Crystal record: Ru8FePt7Bi8 (Fm-3m)

The starting structure is that of Ru9Zn7Sb8 (Fm-3m), with the Ru on one of its sites replaced by Fe, Zn replaced by Pt, and Sb replaced by Bi.

Method
VASP relaxed the atoms and the lattice in PBE, with PBE PAW potentials (Fe_pv, Ru_pv, Pt, Bi), a 520 eV cutoff, Gaussian smearing of 0.1 eV and 4×4×4 k-points along the computed cell's own vectors. The spins are collinear and spin–orbit coupling is left out, so no moment has an orbital part. An atom's moment is the part within a sphere round it, so the atoms' moments needn't add up to the cell's.

Computing times, on virtual CPUs of a shared server
Method | k-points | Work | Runs | Total CPU time
PBE (VASP) | 4×4×4 | 1 cell of 24 atoms, relaxed | 3 | 3.4 h
A total includes any relaxation, mostly from another method's geometry, and further runs for band edges, spin states, other properties or references, whose cells and meshes can differ.

The PBE formation energy is against the pure elements, each relaxed by the same method, and has no fitted corrections. In a test on known compounds, such values lay typically 0.05 eV per atom from measured enthalpies, and over 0.18 in one case of ten.

Results
Net spin moment of the 24-atom cell: PBE gives 0.00 μB
Formation energy: PBE gives 0.212 eV/atom
Volume: PBE gives 19.51 Å³ per atom

In PBE the state given has no atom with a moment of 0.1 μB or more, and no gap or one of under 0.1 eV. Its spins started with sizes of 3 μB on Fe. The crystal was relaxed from a start with parallel spins. No antiparallel start was tried, and one might keep its moments. The relaxation kept the symmetry of the atoms and their starting spins. Any distortions of under 0.02 Å were then averaged out.

As the formation energy is positive, the crystal is unstable against its elements in this method.

Structure
The crystal is cubic (Fm-3m). Its 24-atom cell in POSCAR format:
Ru8FePt7Bi8
1.0
0 6.1637 6.1637
6.1637 0 6.1637
6.1637 6.1637 0
Fe Ru Pt Bi
1 8 7 8
Direct
0.5 0.5 0.5
0.1189 0.1189 0.1189
0.1189 0.1189 0.6433
0.6433 0.1189 0.1189
0.1189 0.6433 0.1189
0.8811 0.8811 0.8811
0.8811 0.8811 0.3567
0.8811 0.3567 0.8811
0.3567 0.8811 0.8811
0.5 0 0
0 0.5 0.5
0 0.5 0
0 0 0.5
0.5 0 0.5
0.5 0.5 0
0 0 0
0.7139 0.2861 0.2861
0.2861 0.7139 0.7139
0.2861 0.7139 0.2861
0.2861 0.2861 0.7139
0.7139 0.2861 0.7139
0.7139 0.7139 0.2861
0.25 0.25 0.25
0.75 0.75 0.75

Spin moments in μB, in the same order of atoms:
PBE: 0.00 0.00 0.00 0.00 0.00 0.00 0.00 0.00 0.00 0.00 0.00 0.00 0.00 0.00 0.00 0.00 0.00 0.00 0.00 0.00 0.00 0.00 0.00 0.00